AlTi2BiO6 (I4mm)

AlTi2BiO6 was modelled from ScTi2BiO6 (Cm; itself made from BiFeO3 by substitution) by replacing Sc by Al.

We optimised the atoms and lattice with plane-wave r2SCAN in VASP, keeping the symmetry. For comparison we relaxed it with PBEsol (VASP) and the machine-learned potential PET-OMat-S.

Computing times, on virtual CPUs of a shared Intel Xeon server
Method | k-points | One run
r2SCAN (VASP) | 8×8×8 | not given
PBEsol (VASP) | 8×8×8 | not given
PET-OMat-S | n/a | under 1 s on 1 CPU
PBEsol+DMFT (w2dynamics) | 10×10×10 | 30 min on 8 CPUs
One run is the wall time to compute the 10-atom cell from scratch, at fixed geometry with those k-points, plus any analysis of its bands, orbitals and charges, which differs between methods. DMFT's k-points and times are for primitive cells, which can have fewer atoms, and one run covers its bands and all the iterations of its loop.

A machine-learned potential finds that this structure, once disturbed, distorts and gains at least 60 meV per atom. r2SCAN tends to overstate a metal's moments. r2SCAN often misses the gap of magnetic compounds like this one. The density of states is a broadened average over interpolated bands, and can be 20% or more from the value at the Fermi level itself. The spins were started parallel, and another order may lie lower.

Formation energy (eV/atom): r2SCAN gives −2.646
Spin moment per atom (μB): r2SCAN gives 0.18, PBEsol gives 0.09
Volume per atom (Å³): r2SCAN gives 13.53, PET-OMat-S gives 13.51
Bulk modulus (GPa): PET-OMat-S gives 102
Density of states at E_F (states/eV per atom): r2SCAN gives 0.22, PBEsol gives 0.39

It has no band gap in r2SCAN, and the states at the Fermi level are mainly Ti d. Dynamical mean-field theory (PBEsol+DMFT in w2dynamics; U = 4.6 eV and J = 0.57 eV on Ti d; a static U of 8 eV on O p; no 4f states) describes the paramagnet at 600 K. Such results depend on U and J, and some true Mott insulators stay metals. The paramagnet is a semimetal, or has a gap too narrow to survive at this temperature. It has unscreened d moments of up to 1.0 μB. These are doubtful, since the loop parted the Ti sites' d counts by 0.4 electrons, which may be an artefact of its fixed density.

At 0 K, PET-OMat-S finds it unstable, with imaginary vibration in a supercell of 40 atoms (down to 153i cm⁻¹).

data_AlTi2BiO6
_symmetry_space_group_name_H-M 'I4mm'
_symmetry_Int_Tables_number 107
_cell_length_a 3.7
_cell_length_b 3.7
_cell_length_c 19.765
_cell_angle_alpha 90
_cell_angle_beta 90
_cell_angle_gamma 90
loop_
_atom_site_label
_atom_site_fract_x
_atom_site_fract_y
_atom_site_fract_z
O1 0 0.5 0.4017
O2 0 0 0.2853
O3 0 0.5 0.156
O4 0 0 0.0401
Al1 0 0 0.3726
Ti1 0 0 0.949
Ti2 0 0 0.1961
Bi1 0 0 0.5871